Relaxed structures: CuInBrI3

In CuInBrI3, one In atom in 5 was replaced by Al, Ga or Cd. All runs used one cell of 30 atoms, in which the atoms and the lattice relaxed.

CuInBrI3 (P1), relaxed in r2SCAN:
30
Lattice="-9.1766 3.2167 5.8955 -2.9193 -9.4756 5.8836 9.4512 -3.1609 5.8542" pbc="T T T"
In 0.04 -3.179 2.962
Br -1.492 -4.574 4.487
I -4.503 -1.583 4.503
I 1.696 -1.596 4.489
Cu -2.924 -9.472 5.888
Cu -2.953 -3.133 5.887
Cu 3.247 -3.145 5.873
I 1.709 -4.726 7.247
I 7.909 -4.738 7.233
I -1.347 -7.994 7.324
I -4.49 -4.713 7.261
I -1.375 -1.654 7.323
I 4.824 -1.666 7.309
I -7.575 -1.641 7.337
I -4.519 1.627 7.26
In -2.909 -6.314 8.845
In 3.291 -6.327 8.831
In -2.937 0.025 8.844
I 4.977 -11.084 10.358
Br -4.44 -7.71 10.369
Br 1.76 -7.722 10.355
I -7.452 -4.719 10.385
I -1.252 -4.732 10.371
Br -4.469 -1.37 10.368
Br 1.731 -1.383 10.354
Cu -5.901 -6.268 11.769
Cu 0.299 -6.281 11.755
I -1.239 -7.861 13.13
I -4.324 -4.79 13.206
In 0.343 -9.463 14.713

Al substituting for In in CuInBrI3 (P1), 1 in 5, relaxed in r2SCAN:
30
Lattice="-9.1767 3.2085 5.8333 -2.9322 -9.4839 5.8193 9.4511 -3.1505 5.7906" pbc="T T T"
In 0.028 -3.201 2.907
I 1.715 -1.614 4.395
Br -1.454 -4.627 4.452
I -4.482 -1.673 4.522
Cu 3.251 -3.143 5.816
Cu -3.007 -9.413 5.892
Cu -2.879 -3.203 5.882
I 1.722 -4.719 7.203
I 7.865 -4.733 7.163
I -7.636 -1.659 7.163
I -4.384 -4.799 7.308
I -1.327 -1.658 7.263
I 4.806 -1.67 7.281
I -1.474 -7.89 7.357
In -2.92 0.039 8.732
In 3.303 -6.355 8.751
Al -2.935 -6.328 8.768
Br -4.352 -7.594 10.125
I -1.358 -4.846 10.144
Br 1.752 -7.782 10.225
Br -4.472 -1.361 10.23
I 4.926 -11.033 10.26
I -7.484 -4.67 10.266
Br 1.714 -1.307 10.332
Cu 0.242 -6.346 11.562
Cu -5.89 -6.197 11.599
I -7.392 -7.861 12.907
I -1.29 -7.886 12.971
I -4.288 -4.779 13.04
In 0.305 -9.446 14.579

Al substituting for In in CuInBrI3 (P1), 1 in 5, relaxed in PBEsol:
30
Lattice="-8.9518 3.1455 5.7757 -2.8558 -9.2776 5.7581 9.2209 -3.0847 5.7335" pbc="T T T"
In 0.026 -3.128 2.877
Br -1.434 -4.568 4.426
I 1.679 -1.527 4.375
I -4.369 -1.586 4.498
Cu -2.926 -9.202 5.83
Cu -2.806 -3.128 5.821
Cu 3.175 -3.074 5.754
I -4.392 1.593 6.99
I 1.635 -4.621 7.099
I 7.622 -4.62 7.075
I -7.398 -1.627 7.079
I -4.324 -4.684 7.214
I 4.737 -1.652 7.199
I -1.24 -1.64 7.186
I -1.382 -7.738 7.278
In -2.84 0.046 8.645
Al -2.858 -6.186 8.678
In 3.228 -6.222 8.656
Br -4.265 -7.472 10.036
Br 1.694 -7.655 10.136
I -1.309 -4.686 10.057
Br -4.373 -1.366 10.147
I 4.817 -10.74 10.178
I -7.286 -4.514 10.18
Br 1.658 -1.311 10.252
Cu 0.245 -6.2 11.444
Cu -5.727 -6.063 11.469
I -1.301 -7.705 12.818
I -4.124 -4.692 12.898
In 0.306 -9.235 14.43

Ga substituting for In in CuInBrI3 (P1), 1 in 5, relaxed in r2SCAN:
30
Lattice="-9.1732 3.2121 5.8369 -2.9255 -9.4793 5.8233 9.4473 -3.1548 5.7941" pbc="T T T"
In 0.028 -3.197 2.913
I 1.715 -1.611 4.402
Br -1.459 -4.618 4.456
I -4.482 -1.661 4.52
Cu 3.249 -3.143 5.821
Cu -2.98 -9.407 5.895
Cu -2.9 -3.2 5.89
I 1.719 -4.717 7.209
I 7.869 -4.74 7.158
I -7.627 -1.654 7.178
I -1.453 -7.897 7.348
I -4.395 -4.79 7.297
I -1.333 -1.657 7.265
I 4.808 -1.672 7.284
In -2.921 0.039 8.74
In 3.301 -6.354 8.754
Ga -2.916 -6.312 8.76
Br -4.357 -7.608 10.148
Br 1.756 -7.773 10.241
I -1.347 -4.829 10.171
Br -4.472 -1.361 10.238
I 4.933 -11.037 10.268
I -7.478 -4.675 10.285
Br 1.712 -1.316 10.328
Cu 0.24 -6.326 11.572
Cu -5.861 -6.223 11.584
I -7.386 -7.851 12.925
I -1.283 -7.885 12.979
I -4.29 -4.775 13.047
In 0.313 -9.444 14.585

Ga substituting for In in CuInBrI3 (P1), 1 in 5, relaxed in PBEsol:
30
Lattice="-8.9422 3.153 5.7863 -2.8462 -9.2764 5.7659 9.2077 -3.0916 5.7382" pbc="T T T"
In 0.029 -3.124 2.884
Br -1.437 -4.556 4.432
I 1.677 -1.522 4.383
I -4.363 -1.569 4.497
Cu -2.896 -9.201 5.834
Cu -2.825 -3.122 5.831
Cu 3.168 -3.074 5.764
I -4.395 1.597 7.009
I 1.627 -4.624 7.106
I 7.62 -4.638 7.063
I -7.38 -1.624 7.107
I -4.33 -4.681 7.201
I 4.735 -1.66 7.209
I -1.246 -1.642 7.195
I -1.359 -7.747 7.274
Ga -2.837 -6.172 8.674
In 3.223 -6.221 8.665
In -2.841 0.046 8.659
Br -4.265 -7.48 10.068
I -1.3 -4.671 10.092
I 4.819 -10.75 10.188
Br 1.697 -7.645 10.163
I -7.278 -4.517 10.209
Br -4.375 -1.362 10.163
Br 1.653 -1.32 10.253
Cu 0.242 -6.181 11.465
Cu -5.705 -6.083 11.477
I -1.295 -7.712 12.83
I -4.124 -4.689 12.92
In 0.313 -9.238 14.443

Cd substituting for In in CuInBrI3 (P1), 1 in 5, relaxed in r2SCAN:
30
Lattice="-9.1503 3.2111 5.8853 -2.8836 -9.3653 5.8628 9.4439 -3.1375 5.8685" pbc="T T T"
In 0.056 -3.136 2.95
I -4.469 -1.503 4.447
Br -1.488 -4.512 4.48
I 1.692 -1.545 4.498
Cu -2.812 -9.345 5.89
Cu -2.993 -3.101 5.891
Cu 3.243 -3.103 5.871
I 1.697 -4.665 7.246
I 7.919 -4.665 7.247
I -4.524 -4.643 7.22
I -1.252 -7.913 7.296
I -1.372 -1.646 7.317
I 4.843 -1.638 7.298
I -7.501 -1.618 7.371
In 3.311 -6.251 8.823
Cd -2.893 -6.244 8.844
In -2.912 0.042 8.849
Br 1.731 -1.393 10.305
I 5.025 -10.97 10.354
Br -4.418 -7.713 10.418
Br 1.782 -7.627 10.359
I -7.365 -4.653 10.359
I -1.205 -4.605 10.375
Br -4.443 -1.349 10.38
Cu -5.83 -6.268 11.71
Cu 0.32 -6.137 11.712
I -1.193 -7.741 13.106
I -7.422 -7.706 13.194
I -4.29 -4.704 13.161
In 0.395 -9.333 14.695

Cd substituting for In in CuInBrI3 (P1), 1 in 5, relaxed in PBEsol:
30
Lattice="-8.8818 3.1399 5.8174 -2.7847 -9.1095 5.7912 9.1821 -3.0573 5.8186" pbc="T T T"
In 0.063 -3.057 2.911
I -4.313 -1.394 4.415
Br -1.448 -4.445 4.459
I 1.658 -1.442 4.464
Cu -2.727 -9.092 5.808
Cu -2.883 -3.001 5.82
Cu 3.161 -3.013 5.809
I -4.43 -4.515 7.126
I -1.152 -7.714 7.213
I 1.601 -4.534 7.153
I 7.639 -4.542 7.162
I -1.258 -1.609 7.231
I 4.772 -1.612 7.223
I -7.213 -1.596 7.275
Cd -2.791 -6.068 8.743
In 3.243 -6.076 8.731
In -2.811 0.065 8.753
Br 1.666 -1.402 10.224
I 4.912 -10.603 10.269
Br -4.281 -7.538 10.312
Br 1.736 -7.476 10.261
I -7.126 -4.45 10.252
I -1.143 -4.427 10.266
Br -4.316 -1.349 10.287
Cu -5.645 -6.063 11.587
Cu 0.344 -5.972 11.593
I -1.2 -7.528 12.935
I -7.245 -7.46 13.032
I -4.074 -4.568 12.991
In 0.405 -9.071 14.539
